Relaxed structures from a DFT study of InP (F-43m) with Cd on 1.56% of the In sites (3.1×10²⁰ cm⁻³); periodic array of neutral dopants, at the undoped r2SCAN+rVV10 lattice

They can include metastable forms, forms that only their symmetry keeps from distorting, and reference structures, such as a clean host or a free molecule. Many lattices were held, and may come from another functional.

A doped cell (1 Cd, 63 In and 64 P atoms), relaxed in r2SCAN on the undoped crystal's lattice:
128
Lattice="0 11.7714 11.7714 11.7714 0 11.7714 11.7714 11.7714 0" pbc="T T T"
Cd 0 0 0
In 2.93 2.93 0.021
In 5.886 5.886 -0.001
In 8.841 8.841 0.021
P 1.47 1.47 1.47
P 4.418 4.418 1.469
P 7.354 7.354 1.469
P 10.302 10.302 1.47
In 2.93 0.021 2.93
In 0.021 2.93 2.93
In 5.882 2.943 2.943
In 2.943 5.882 2.943
In 8.829 5.889 2.943
In 5.889 8.829 2.943
In 11.75 8.841 2.93
In 8.841 11.75 2.93
P 4.418 1.469 4.418
P 1.469 4.418 4.418
P 7.358 4.413 4.413
P 4.413 7.358 4.413
P 10.303 7.354 4.418
P 7.354 10.303 4.418
P 13.243 10.299 4.406
P 10.299 13.243 4.406
In 5.886 -0.001 5.886
In 2.943 2.943 5.882
In 8.829 2.943 5.889
In -0.001 5.886 5.886
In 5.886 5.886 5.886
In 11.773 5.886 5.886
In 2.943 8.829 5.889
In 8.829 8.829 5.882
In 14.711 8.832 5.881
In 5.886 11.773 5.886
In 11.771 11.771 5.875
In 8.832 14.711 5.881
P 7.354 1.469 7.354
P 4.413 4.413 7.358
P 10.303 4.418 7.354
P 1.469 7.354 7.354
P 7.358 7.358 7.358
P 13.245 7.357 7.357
P 4.418 10.303 7.354
P 10.301 10.301 7.355
P 16.186 10.297 7.357
P 7.357 13.245 7.357
P 13.242 13.242 7.355
P 10.297 16.186 7.357
In 8.841 0.021 8.841
In 5.889 2.943 8.829
In 11.75 2.93 8.841
In 2.943 5.889 8.829
In 8.829 5.882 8.829
In 14.711 5.881 8.832
In 0.021 8.841 8.841
In 5.882 8.829 8.829
In 11.771 8.827 8.827
In 17.662 8.832 8.832
In 2.93 11.75 8.841
In 8.827 11.771 8.827
In 14.716 11.772 8.827
In 5.881 14.711 8.832
In 11.772 14.716 8.827
In 8.832 17.662 8.832
P 10.302 1.47 10.302
P 7.354 4.418 10.303
P 13.243 4.406 10.299
P 4.418 7.354 10.303
P 10.301 7.355 10.301
P 16.186 7.357 10.297
P 1.47 10.302 10.302
P 7.355 10.301 10.301
P 13.243 10.3 10.3
P 19.136 10.299 10.299
P 4.406 13.243 10.299
P 10.3 13.243 10.3
P 16.188 13.242 10.301
P 7.357 16.186 10.297
P 13.242 16.188 10.301
P 10.299 19.136 10.299
In 8.841 2.93 11.75
In 5.886 5.886 11.773
In 11.771 5.875 11.771
In 2.93 8.841 11.75
In 8.827 8.827 11.771
In 14.716 8.827 11.772
In 5.875 11.771 11.771
In 11.771 11.771 11.771
In 17.667 11.771 11.771
In 8.827 14.716 11.772
In 14.716 14.716 11.771
In 11.771 17.667 11.771
P 10.299 4.406 13.243
P 7.357 7.357 13.245
P 13.242 7.355 13.242
P 4.406 10.299 13.243
P 10.3 10.3 13.243
P 16.188 10.301 13.242
P 7.355 13.242 13.242
P 13.243 13.243 13.243
P 19.136 13.243 13.243
P 10.301 16.188 13.242
P 16.186 16.186 13.245
P 13.243 19.136 13.243
In 8.832 5.881 14.711
In 5.881 8.832 14.711
In 11.772 8.827 14.716
In 8.827 11.772 14.716
In 14.716 11.771 14.716
In 11.771 14.716 14.716
In 17.662 14.711 14.711
In 14.711 17.662 14.711
P 10.297 7.357 16.186
P 7.357 10.297 16.186
P 13.242 10.301 16.188
P 10.301 13.242 16.188
P 16.186 13.245 16.186
P 13.245 16.186 16.186
P 19.129 16.186 16.186
P 16.186 19.129 16.186
In 8.832 8.832 17.662
In 11.771 11.771 17.667
In 14.711 14.711 17.662
In 17.657 17.657 17.657
P 10.299 10.299 19.136
P 13.243 13.243 19.136
P 16.186 16.186 19.129
P 19.129 19.129 19.129
